Trigonal SnCd2Zn3Te6 from first principles

This crystal was derived from MgCd2Zn3S6 (P3m1; itself made from CdS by substitution) by replacing S by Te, then replacing Mg by Sn.

How was it computed?
Structure relaxed by HSE06 in our DFT code. Also run on that structure: G0W0@r2SCAN (VASP). Relaxed separately: r2SCAN (our DFT code).

Computing times, on virtual CPUs of a shared AMD EPYC server
Method | k-points | One run
HSE06 (our DFT code) | 4×4×1 | 73 s on 2 CPUs
r2SCAN (our DFT code) | 7×7×1 | 73 s on 1 CPU
GLLB-SC (GPAW) | 7×7×1 | not given
mTASK (VASP) | 7×7×1 | not given
G0W0@r2SCAN (VASP) | 3×3×1 | not given
One run is the wall time to compute the 12-atom cell from scratch, at fixed geometry with those k-points, plus any analysis of its bands, orbitals and charges, which differs between methods. Semilocal runs correct the energies, forces and stresses of HSE06 (our DFT code) for a coarse k-mesh, and a single run's time leaves them out.

A machine-learned potential finds that this structure, once disturbed, distorts and gains at least 34 meV per atom. The G0W0@r2SCAN k-mesh misses a band edge, which was reached by a step of 0.38 eV along the r2SCAN bands. Spin-orbit coupling is left out of the properties listed below, though the crystal holds Te. The HSE06 k-mesh is coarse, which can put its gap about 0.05 eV off.

What does the calculation predict?
Method | Band gap (eV) | Formation energy (eV/atom) | Volume per atom (Å³) | Harmonic-mean electron mass (m_e)
HSE06 | 1.10 | −0.477 | 33.52 | n/a
G0W0@r2SCAN | 1.29 | n/a | n/a | n/a
r2SCAN | 0.73 | −0.434 | 33.21 | 0.751

In HSE06 the gap is indirect. PBEsol in our DFT code disagrees on the formation energy, giving −0.288 eV/atom. mBJ in the program VASP has no result, as it failed a test of convergence.

What is known of its stability?
At 0 K, HSE06 finds a vibration that is very soft or unstable.

Where are the atoms?
Trigonal, P3m1 (No. 156), with a = 4.469 Å, c = 23.256 Å
Sn 1c (2/3, 1/3, 0.8443)
Te 1a (0, 0, 0.1402), 1b (1/3, 2/3, 0.2904), 1c (2/3, 1/3, 0.4403), 1a (0, 0, 0.6081), 1b (1/3, 2/3, 0.7765), 1c (2/3, 1/3, 0.9887)
Zn 1a (0, 0, 0.0245), 1b (1/3, 2/3, 0.1744), 1c (2/3, 1/3, 0.3244)
Cd 1a (0, 0, 0.4851), 1b (1/3, 2/3, 0.6529)